Relaxed structures: SrPtAuAl5

Films of SrPtAuAl5 with (100) faces were cut to different thicknesses. Each has the bulk's composition, and bare surfaces. Indices refer to the conventional cell of the ordered crystal (Imm2). The in-plane lattice was held at the bulk's, and all atoms relaxed.

SrPtAuAl5 (Imm2), relaxed in PBEsol:
{"group": "Imm2", "cell": {"a": 4.11, "b": 7.403, "c": 9.996}, "sites": [["Al", "2b", 0, 0.5, 0.9993], ["Al", "4d", 0, 0.1836, 0.346], ["Al", "4d", 0, 0.1943, 0.6483], ["Au", "2b", 0, 0.5, 0.2454], ["Pt", "2b", 0, 0.5, 0.7597], ["Sr", "2a", 0, 0, 0.9998]]}

SrPtAuAl5 (Imm2), relaxed in r2SCAN+D3(BJ)-ATM:
{"group": "Imm2", "cell": {"a": 4.122, "b": 7.387, "c": 9.987}, "sites": [["Al", "2b", 0, 0.5, 0.9991], ["Al", "4d", 0, 0.1828, 0.3458], ["Al", "4d", 0, 0.1931, 0.6488], ["Au", "2b", 0, 0.5, 0.2449], ["Pt", "2b", 0, 0.5, 0.7599], ["Sr", "2a", 0, 0, 0.9996]]}

The (100) surface of SrPtAuAl5 (Imm2), 4.1 Å film, relaxed in r2SCAN:
16
Lattice="10.0303 0 0 0 7.4097 0 0 0 15.0552" pbc="T T F"
Sr 4.962 3.705 6.301
Al 4.968 0 6.52
Au 7.472 0 6.519
Al 8.658 2.208 6.627
Al 8.658 5.201 6.627
Al 1.387 2.161 6.698
Al 1.387 5.248 6.698
Pt 2.557 0 6.755
Pt 7.572 3.705 8.3
Al 3.643 1.496 8.428
Al 6.402 1.544 8.357
Al 3.643 5.913 8.428
Al 6.402 5.866 8.357
Au 2.457 3.705 8.536
Al 9.983 3.705 8.535
Sr 9.977 0 8.755

The (100) surface of SrPtAuAl5 (Imm2), 4.1 Å film, relaxed in PBEsol:
16
Lattice="9.9959 0 0 0 7.4035 0 0 0 15.0552" pbc="T T F"
Sr 4.945 3.702 6.359
Al 4.946 0 6.475
Au 7.442 0 6.524
Al 8.632 2.208 6.616
Al 8.632 5.196 6.616
Al 1.386 2.166 6.688
Al 1.386 5.238 6.688
Pt 2.544 0 6.77
Pt 7.542 3.702 8.285
Al 3.634 1.494 8.44
Al 6.384 1.536 8.367
Al 3.634 5.91 8.44
Al 6.384 5.868 8.367
Au 2.444 3.702 8.531
Al 9.944 3.702 8.581
Sr 9.942 0 8.696

The (100) surface of SrPtAuAl5 (Imm2), 4.1 Å film, relaxed in r2SCAN+D3(BJ)-ATM:
16
Lattice="9.9865 0 0 0 7.3853 0 0 0 15.0552" pbc="T T F"
Sr 4.938 3.693 6.299
Al 4.944 0 6.501
Au 7.441 0 6.492
Al 8.617 2.212 6.616
Al 8.617 5.173 6.616
Pt 2.541 0 6.743
Al 1.387 2.172 6.694
Al 1.387 5.213 6.694
Pt 7.534 3.693 8.313
Al 3.624 1.48 8.439
Al 6.381 1.52 8.361
Al 3.624 5.905 8.439
Al 6.381 5.865 8.361
Au 2.447 3.693 8.563
Al 9.937 3.693 8.554
Sr 9.931 0 8.756

The (100) surface of SrPtAuAl5 (Imm2), 6.2 Å film, relaxed in r2SCAN:
24
Lattice="10.0303 0 0 0 7.4097 0 0 0 17.1105" pbc="T T F"
Sr 4.976 3.705 6.43
Al 1.397 2.274 6.473
Al 1.397 5.136 6.473
Pt 2.569 0 6.638
Au 7.488 0 6.62
Al 8.632 2.33 6.555
Al 8.632 5.08 6.555
Al 4.98 0 6.779
Sr 0.037 0 8.555
Al 3.43 1.393 8.555
Al 6.482 1.502 8.555
Al 0.017 3.705 8.555
Au 2.513 3.705 8.555
Pt 7.583 3.705 8.555
Al 6.482 5.908 8.555
Al 3.43 6.017 8.555
Al 4.98 0 10.332
Pt 2.569 0 10.473
Au 7.488 0 10.491
Al 1.397 2.274 10.638
Al 8.632 2.33 10.556
Al 1.397 5.136 10.638
Al 8.632 5.08 10.556
Sr 4.976 3.705 10.68

The (100) surface of SrPtAuAl5 (Imm2), 6.2 Å film, relaxed in PBEsol:
24
Lattice="9.9959 0 0 0 7.4035 0 0 0 17.1105" pbc="T T F"
Al 1.397 2.256 6.493
Sr 4.97 3.702 6.473
Al 1.397 5.147 6.493
Au 7.464 0 6.637
Al 8.595 2.315 6.572
Al 8.595 5.089 6.572
Pt 2.553 0 6.657
Al 4.962 0 6.701
Sr 0.038 0 8.555
Al 3.447 1.394 8.555
Al 6.436 1.495 8.555
Al 0.016 3.702 8.555
Au 2.51 3.702 8.555
Pt 7.547 3.702 8.555
Al 6.436 5.908 8.555
Al 3.447 6.01 8.555
Al 4.962 0 10.41
Pt 2.553 0 10.453
Au 7.464 0 10.473
Al 8.595 2.315 10.539
Al 8.595 5.089 10.539
Al 1.397 2.256 10.617
Sr 4.97 3.702 10.637
Al 1.397 5.147 10.617

The (100) surface of SrPtAuAl5 (Imm2), 6.2 Å film, relaxed in r2SCAN+D3(BJ)-ATM:
24
Lattice="9.9865 0 0 0 7.3853 0 0 0 17.1105" pbc="T T F"
Sr 4.957 3.693 6.425
Al 1.39 2.269 6.474
Al 1.39 5.117 6.474
Pt 2.554 0 6.638
Au 7.457 0 6.616
Al 8.593 2.323 6.553
Al 8.593 5.062 6.553
Al 4.959 0 6.765
Sr 0.035 0 8.555
Al 3.427 1.389 8.555
Al 6.445 1.495 8.555
Al 0.016 3.693 8.555
Au 2.506 3.693 8.555
Pt 7.545 3.693 8.555
Al 6.445 5.891 8.555
Al 3.427 5.996 8.555
Al 4.959 0 10.345
Pt 2.554 0 10.473
Au 7.457 0 10.495
Al 1.39 2.269 10.636
Al 8.593 2.323 10.557
Al 1.39 5.117 10.636
Al 8.593 5.062 10.557
Sr 4.957 3.693 10.685

The (100) surface of SrPtAuAl5 (Imm2), 8.2 Å film, relaxed in r2SCAN:
32
Lattice="10.0303 0 0 0 7.4097 0 0 0 19.1657" pbc="T T F"
Sr 4.969 3.705 6.436
Al 4.976 0 6.548
Al 1.449 2.273 6.503
Al 8.6 2.323 6.531
Al 1.449 5.137 6.503
Al 8.6 5.087 6.531
Pt 2.589 0 6.646
Au 7.461 0 6.55
Sr 0.008 0 8.511
Al 6.457 1.456 8.535
Pt 7.591 3.705 8.543
Al 6.457 5.954 8.535
Al 3.487 1.368 8.582
Au 2.49 3.705 8.61
Al 10.028 3.705 8.577
Al 3.487 6.042 8.582
Pt 2.576 0 10.623
Al 5.013 0 10.589
Au 7.505 0 10.556
Al 1.442 2.249 10.63
Al 8.502 2.337 10.584
Al 8.502 5.073 10.584
Al 1.442 5.161 10.63
Sr 5.023 3.705 10.655
Pt 7.604 3.705 12.52
Al 3.585 1.382 12.635
Au 2.446 3.705 12.616
Al 9.991 3.705 12.617
Al 3.585 6.028 12.635
Sr 9.984 0 12.729
Al 6.464 1.432 12.663
Al 6.464 5.977 12.663

The (100) surface of SrPtAuAl5 (Imm2), 8.2 Å film, relaxed in PBEsol:
32
Lattice="9.9959 0 0 0 7.4035 0 0 0 19.1657" pbc="T T F"
Al 4.957 0 6.501
Al 1.441 2.26 6.524
Sr 4.958 3.702 6.493
Al 1.441 5.143 6.524
Au 7.432 0 6.581
Al 8.571 2.309 6.555
Al 8.571 5.094 6.555
Pt 2.575 0 6.67
Sr 0.012 0 8.521
Al 6.423 1.46 8.546
Pt 7.558 3.702 8.547
Al 6.423 5.944 8.546
Al 3.487 1.372 8.589
Al 0.001 3.702 8.587
Au 2.491 3.702 8.612
Al 3.487 6.031 8.589
Pt 2.56 0 10.618
Al 4.999 0 10.579
Au 7.489 0 10.554
Al 1.425 2.242 10.62
Al 8.485 2.33 10.576
Sr 5.01 3.702 10.645
Al 8.485 5.074 10.576
Al 1.425 5.161 10.62
Pt 7.573 3.702 12.495
Al 3.573 1.393 12.611
Al 6.439 1.442 12.642
Au 2.434 3.702 12.585
Al 3.573 6.011 12.611
Al 6.439 5.962 12.642
Sr 9.956 0 12.673
Al 9.955 3.702 12.665

The (100) surface of SrPtAuAl5 (Imm2), 8.2 Å film, relaxed in r2SCAN+D3(BJ)-ATM:
32
Lattice="9.9865 0 0 0 7.3853 0 0 0 19.1657" pbc="T T F"
Sr 4.95 3.693 6.431
Al 4.955 0 6.533
Al 1.44 2.269 6.504
Al 8.564 2.317 6.533
Al 1.44 5.116 6.504
Al 8.564 5.068 6.533
Pt 2.573 0 6.646
Au 7.432 0 6.55
Sr 0.009 0 8.515
Al 6.422 1.449 8.537
Pt 7.553 3.693 8.548
Al 6.422 5.936 8.537
Al 3.479 1.363 8.581
Au 2.483 3.693 8.612
Al 9.984 3.693 8.579
Al 3.479 6.022 8.581
Pt 2.56 0 10.618
Al 4.991 0 10.587
Au 7.477 0 10.553
Al 1.428 2.244 10.629
Al 8.473 2.329 10.585
Al 1.428 5.142 10.629
Al 8.473 5.056 10.585
Sr 5.002 3.693 10.651
Pt 7.566 3.693 12.52
Al 3.571 1.375 12.633
Au 2.438 3.693 12.616
Al 9.948 3.693 12.633
Al 3.571 6.01 12.633
Sr 9.943 0 12.734
Al 6.433 1.423 12.661
Al 6.433 5.962 12.661

The (100) surface of SrPtAuAl5 (Imm2), 10.3 Å film, relaxed in r2SCAN:
40
Lattice="10.0303 0 0 0 7.4097 0 0 0 21.2209" pbc="T T F"
Sr 4.98 3.705 6.44
Al 4.976 0 6.537
Au 7.462 0 6.54
Al 1.418 2.27 6.48
Al 8.614 2.324 6.528
Al 1.418 5.14 6.48
Al 8.614 5.086 6.528
Pt 2.582 0 6.618
Sr 0.006 0 8.531
Al 3.475 1.365 8.546
Al 6.485 1.448 8.524
Al 3.475 6.045 8.546
Al 6.485 5.962 8.524
Al 0.001 3.705 8.587
Au 2.484 3.705 8.565
Pt 7.606 3.705 8.55
Pt 2.609 0 10.61
Al 5.005 0 10.61
Au 7.467 0 10.61
Al 1.475 2.275 10.61
Al 8.483 2.354 10.61
Sr 5.02 3.705 10.61
Al 1.475 5.134 10.61
Al 8.483 5.056 10.61
Al 0.001 3.705 12.634
Sr 0.006 0 12.69
Al 3.475 1.365 12.675
Al 6.485 1.448 12.697
Au 2.484 3.705 12.656
Pt 7.606 3.705 12.671
Al 3.475 6.045 12.675
Al 6.485 5.962 12.697
Pt 2.582 0 14.602
Al 4.976 0 14.683
Au 7.462 0 14.681
Al 1.418 2.27 14.741
Al 8.614 2.324 14.693
Al 1.418 5.14 14.741
Al 8.614 5.086 14.693
Sr 4.98 3.705 14.781

The (100) surface of SrPtAuAl5 (Imm2), 10.3 Å film, relaxed in PBEsol:
40
Lattice="9.9959 0 0 0 7.4035 0 0 0 21.2209" pbc="T T F"
Al 4.957 0 6.489
Al 1.41 2.257 6.506
Sr 4.969 3.702 6.499
Al 1.41 5.147 6.506
Au 7.434 0 6.571
Al 8.583 2.313 6.553
Al 8.583 5.091 6.553
Pt 2.569 0 6.652
Sr 0.008 0 8.546
Al 6.449 1.451 8.539
Al 6.449 5.953 8.539
Al 3.48 1.37 8.561
Al 0.003 3.702 8.606
Au 2.482 3.702 8.577
Pt 7.573 3.702 8.561
Al 3.48 6.034 8.561
Pt 2.593 0 10.61
Al 4.993 0 10.61
Au 7.454 0 10.61
Al 1.461 2.264 10.61
Al 8.458 2.344 10.61
Sr 5.008 3.702 10.61
Al 1.461 5.14 10.61
Al 8.458 5.059 10.61
Al 0.003 3.702 12.615
Au 2.482 3.702 12.644
Sr 0.008 0 12.675
Al 3.48 1.37 12.66
Al 6.449 1.451 12.682
Pt 7.573 3.702 12.66
Al 3.48 6.034 12.66
Al 6.449 5.953 12.682
Pt 2.569 0 14.569
Au 7.434 0 14.65
Al 4.957 0 14.731
Al 1.41 2.257 14.715
Al 8.583 2.313 14.668
Sr 4.969 3.702 14.722
Al 1.41 5.147 14.715
Al 8.583 5.091 14.668

The (100) surface of SrPtAuAl5 (Imm2), 10.3 Å film, relaxed in r2SCAN+D3(BJ)-ATM:
40
Lattice="9.9865 0 0 0 7.3853 0 0 0 21.2209" pbc="T T F"
Sr 4.961 3.693 6.439
Al 4.955 0 6.527
Au 7.431 0 6.544
Al 1.41 2.264 6.489
Al 8.577 2.317 6.536
Al 1.41 5.121 6.489
Al 8.577 5.069 6.536
Pt 2.567 0 6.625
Sr 0.005 0 8.54
Al 6.449 1.441 8.53
Al 6.449 5.944 8.53
Al 3.469 1.361 8.552
Al 0.001 3.693 8.594
Au 2.478 3.693 8.572
Pt 7.567 3.693 8.557
Al 3.469 6.025 8.552
Pt 2.592 0 10.61
Al 4.985 0 10.61
Au 7.441 0 10.61
Al 1.465 2.268 10.61
Al 8.451 2.345 10.61
Sr 4.999 3.693 10.61
Al 8.451 5.041 10.61
Al 1.465 5.117 10.61
Al 0.001 3.693 12.627
Au 2.478 3.693 12.649
Sr 0.005 0 12.681
Al 3.469 1.361 12.669
Al 6.449 1.441 12.691
Pt 7.567 3.693 12.664
Al 6.449 5.944 12.691
Al 3.469 6.025 12.669
Pt 2.567 0 14.596
Al 4.955 0 14.694
Au 7.431 0 14.677
Al 1.41 2.264 14.731
Al 8.577 2.317 14.685
Al 1.41 5.121 14.731
Al 8.577 5.069 14.685
Sr 4.961 3.693 14.782
